Relaxed structures: FeNiSb2S2

One point defect at a time was put into FeNiSb2S2: S vacancy (next to 1 Fe, 2 Ni and 1 Sb); Fe vacancy. The perfect cell has 24 atoms. Its lattice was held, and the atoms relaxed.

FeNiSb2S2 (Pm), relaxed in PBE (VASP) (doubtful):
{"group": "Pm", "cell": {"a": 4.953, "b": 3.626, "c": 5.863, "beta": 90.11}, "sites": [["Fe", "1b", 0.7121, 0.5, 0.5011], ["Ni", "1a", 0.287, 0, 0.003], ["S", "1a", 0.4638, 0, 0.37], ["S", "1b", 0.5471, 0.5, 0.8552], ["Sb", "1a", 0.0344, 0, 0.6243], ["Sb", "1b", 0.9555, 0.5, 0.131]]}

A neutral S vacancy (next to 1 Fe, 2 Ni and 1 Sb) in FeNiSb2S2 (Pm), 24-atom cell, spin-polarized, relaxed in PBE (VASP) (doubtful):
23
Lattice="-4.9471 0 5.8585 4.9586 0 5.8681 -4.9528 7.253 -0.0048" pbc="T T T"
Sb 0.259 0.056 2.177
Fe -1.414 5.361 2.885
Fe -1.474 1.813 2.96
S 2.365 0.011 3.69
S -2.688 3.672 3.698
S -7.641 7.207 3.693
Sb -0.234 5.353 5.05
Sb -5.187 5.526 5.045
Sb -5.055 1.813 5.131
Sb -0.501 1.813 5.389
Ni 1.451 0.025 5.833
Ni 1.451 3.601 5.833
Ni -3.56 3.77 5.78
Ni -8.513 7.109 5.776
S 2.711 1.813 6.698
S -2.227 5.418 6.68
S -7.18 5.461 6.675
Sb 0.15 0.002 8.039
Sb -4.688 3.57 8.036
Sb 0.15 3.625 8.039
Fe -1.409 5.518 8.749
Fe -1.339 1.813 8.918
S -2.583 3.616 9.548

A neutral Fe vacancy in FeNiSb2S2 (Pm), 24-atom cell, spin-polarized, relaxed in PBE (VASP) (doubtful):
23
Lattice="-4.9471 0 5.8585 4.9586 0 5.8681 -4.9528 7.253 -0.0048" pbc="T T T"
Sb -4.756 7.213 2.199
Fe -1.374 1.813 2.884
Fe -1.435 5.515 2.94
S -7.553 7.244 3.646
S -2.6 3.636 3.651
S -2.742 7.121 3.763
Sb -5.164 1.813 4.998
Sb -0.217 1.813 5.113
Sb -5.162 5.409 5.111
Sb -0.209 5.471 5.116
Ni -3.497 0.019 5.819
Ni -3.497 3.608 5.819
Ni 1.408 3.667 5.888
Ni -3.544 7.212 5.884
S -2.274 1.813 6.619
S 2.743 1.813 6.683
S -7.201 5.442 6.719
S -2.249 5.438 6.724
Sb 0.18 0.09 8.084
Sb 0.18 3.537 8.084
Sb -4.75 3.667 8.063
Fe -1.429 5.364 8.803
S -2.736 3.758 9.626
